Relaxed structures: Sc5SbBi4

One point defect at a time was put into Sc5SbBi4: Sc vacancy (site 1 of 3); Sc vacancy (site 2 of 3); Bi vacancy (site 1 of 2). The perfect cell has 30 atoms. Its lattice was held, and the atoms relaxed.

A neutral Sc vacancy (site 1 of 3) in Sc5SbBi4 (Immm), 30-atom cell, relaxed in r2SCAN:
{"group": "C2/m", "cell": {"a": 7.328, "b": 21.178, "c": 10.361, "beta": 90.04}, "sites": [["Bi", "4h", 0, 0.1994, 0.5], ["Bi", "4h", 0, 0.3999, 0.5], ["Bi", "8j", 0.1623, 0.0982, 0.163], ["Bi", "8j", 0.1654, 0.3009, 0.1663], ["Sb", "2c", 0, 0, 0.5], ["Sb", "4i", 0.1626, 0.5, 0.169], ["Sc", "4g", 0, 0.1984, 0], ["Sc", "4g", 0, 0.4051, 0], ["Sc", "4i", 0.1703, 0.5, 0.6696], ["Sc", "8j", 0.1665, 0.0962, 0.6699], ["Sc", "8j", 0.1682, 0.3005, 0.6684]]}

A neutral Sc vacancy (site 1 of 3) in Sc5SbBi4 (Immm), 30-atom cell, relaxed in PBEsol:
{"group": "C2/m", "cell": {"a": 7.239, "b": 20.914, "c": 10.24, "beta": 90.03}, "sites": [["Bi", "4h", 0, 0.2002, 0.5], ["Bi", "4h", 0, 0.3998, 0.5], ["Bi", "8j", 0.1589, 0.096, 0.8404], ["Bi", "8j", 0.1651, 0.3011, 0.8337], ["Sb", "2c", 0, 0, 0.5], ["Sb", "4i", 0.168, 0.5, 0.8331], ["Sc", "4g", 0, 0.1988, 0], ["Sc", "4g", 0, 0.4052, 0], ["Sc", "4i", 0.1686, 0.5, 0.3307], ["Sc", "8j", 0.1665, 0.0963, 0.3313], ["Sc", "8j", 0.1698, 0.3012, 0.3302]]}

A neutral Sc vacancy (site 2 of 3) in Sc5SbBi4 (Immm), 30-atom cell, relaxed in r2SCAN:
29
Lattice="-4.2288 -5.9846 0 8.4575 -5.9846 0 2.1144 2.9923 10.5888" pbc="T T T"
Sc -4.213 -5.986 0.02
Sc 0 -5.985 0.039
Sc 4.213 -5.983 0.02
Sc 2.093 -8.951 2.069
Bi 6.343 -5.985 2.129
Sc -2.093 -3.018 2.069
Sc 2.114 -2.992 2.09
Bi -2.072 -5.986 2.161
Bi 2.072 -5.983 2.161
Bi 4.229 -8.977 4.212
Sc 4.195 -5.962 4.244
Bi -0.003 -3.059 4.21
Bi 4.232 -2.925 4.21
Sc 0.034 -0.022 4.244
Bi 2.076 -5.983 6.339
Sc -2.091 -3.019 6.326
Sc 2.114 -2.992 6.301
Sc 6.32 -2.966 6.326
Bi 2.153 -0.002 6.339
Bi 6.343 -5.985 6.367
Sc 4.217 -5.983 8.518
Bi 0.007 -2.989 8.472
Bi 4.222 -2.995 8.472
Bi 8.458 -2.992 8.474
Sc 0.012 -0.002 8.518
Sc 4.229 0 8.498
Sb 6.343 -5.985 10.584
Sb 2.12 0.002 10.584
Sb 6.337 -0.002 10.584

A neutral Sc vacancy (site 2 of 3) in Sc5SbBi4 (Immm), 30-atom cell, relaxed in PBEsol:
29
Lattice="-4.181 -5.9098 0 8.362 -5.9098 0 2.0905 2.9549 10.4572" pbc="T T T"
Sc -4.151 -5.912 0.033
Sc 0 -5.91 0.031
Sc 4.151 -5.908 0.033
Sc 2.079 -8.844 2.027
Sc -2.079 -2.976 2.027
Bi 6.272 -5.91 2.103
Sc 2.091 -2.955 2.05
Bi -2.012 -5.913 2.18
Bi 2.012 -5.907 2.18
Bi 4.181 -8.865 4.155
Sc 4.16 -5.874 4.195
Bi -0.006 -3.078 4.153
Bi 4.187 -2.831 4.153
Sc 0.021 -0.035 4.195
Bi 2.012 -5.907 6.22
Sc 2.091 -2.955 6.228
Bi 2.169 -0.003 6.22
Bi 6.272 -5.91 6.295
Sc -2.077 -2.975 6.255
Sc 6.258 -2.935 6.255
Sc 4.155 -5.908 8.405
Bi 0.007 -2.951 8.366
Bi 4.174 -2.959 8.366
Bi 8.362 -2.955 8.386
Sc 0.026 -0.002 8.405
Sc 4.181 0 8.406
Sb 6.272 -5.91 10.435
Sb 2.097 0.004 10.451
Sb 6.265 -0.004 10.451

A neutral Bi vacancy (site 1 of 2) in Sc5SbBi4 (Immm), 30-atom cell, relaxed in r2SCAN:
29
Lattice="-4.2288 -5.9846 0 8.4575 -5.9846 0 2.1144 2.9923 10.5888" pbc="T T T"
Sb -0.013 -8.956 0.015
Sb 4.242 -8.998 0.015
Sb 0 -2.992 0.019
Sc 2.114 -8.977 2.057
Sc 6.35 -8.941 2.055
Bi 2.088 -5.974 2.118
Bi 6.37 -5.995 2.118
Sc 2.107 -3.028 2.055
Bi 4.244 -8.999 4.191
Sc 4.229 -5.985 4.246
Bi 0 -2.992 4.182
Bi 4.214 -2.97 4.191
Sc 0.031 -5.985 4.285
Sc 8.426 -5.984 4.285
Sc -2.114 -3.003 6.328
Sc 2.114 -2.982 6.328
Sc 6.343 -2.992 6.338
Bi 2.114 -5.987 6.375
Bi 6.343 -5.983 6.375
Bi 2.114 0 6.351
Sc 4.229 -5.985 8.537
Bi 0 -2.992 8.494
Bi 4.224 -2.994 8.475
Bi 8.462 -2.99 8.475
Sc -0.001 -0.011 8.546
Sc 4.23 0.011 8.546
Sc 6.324 -8.974 10.561
Sc 2.134 -2.995 10.561
Sc 6.343 -2.992 10.587

A neutral Bi vacancy (site 1 of 2) in Sc5SbBi4 (Immm), 30-atom cell, relaxed in PBEsol:
29
Lattice="-4.181 -5.9098 0 8.362 -5.9098 0 2.0905 2.9549 10.4572" pbc="T T T"
Sb 4.188 -8.88 0.009
Sb -0.007 -8.849 0.009
Sb 0 -2.955 0.015
Sc 2.091 -8.865 2.025
Sc 6.275 -8.857 2.022
Sc 2.087 -2.962 2.022
Bi 2.07 -5.889 2.094
Bi 6.292 -5.93 2.094
Bi 4.19 -8.882 4.14
Bi 0 -2.955 4.129
Bi 4.172 -2.938 4.14
Sc 0.011 -5.912 4.215
Sc 4.181 -5.91 4.198
Sc 8.351 -5.907 4.215
Sc -2.092 -2.964 6.246
Sc 2.092 -2.946 6.246
Bi 2.081 -5.912 6.291
Bi 6.281 -5.908 6.291
Sc 6.272 -2.955 6.271
Bi 2.091 0 6.285
Sc 4.181 -5.91 8.424
Bi 0 -2.955 8.381
Bi 4.167 -2.957 8.376
Bi 8.376 -2.953 8.376
Sc -0.004 -0.01 8.447
Sc 4.185 0.01 8.447
Sc 6.268 -8.86 10.449
Sc 2.094 -2.96 10.449
Sc 6.272 -2.955 10.455
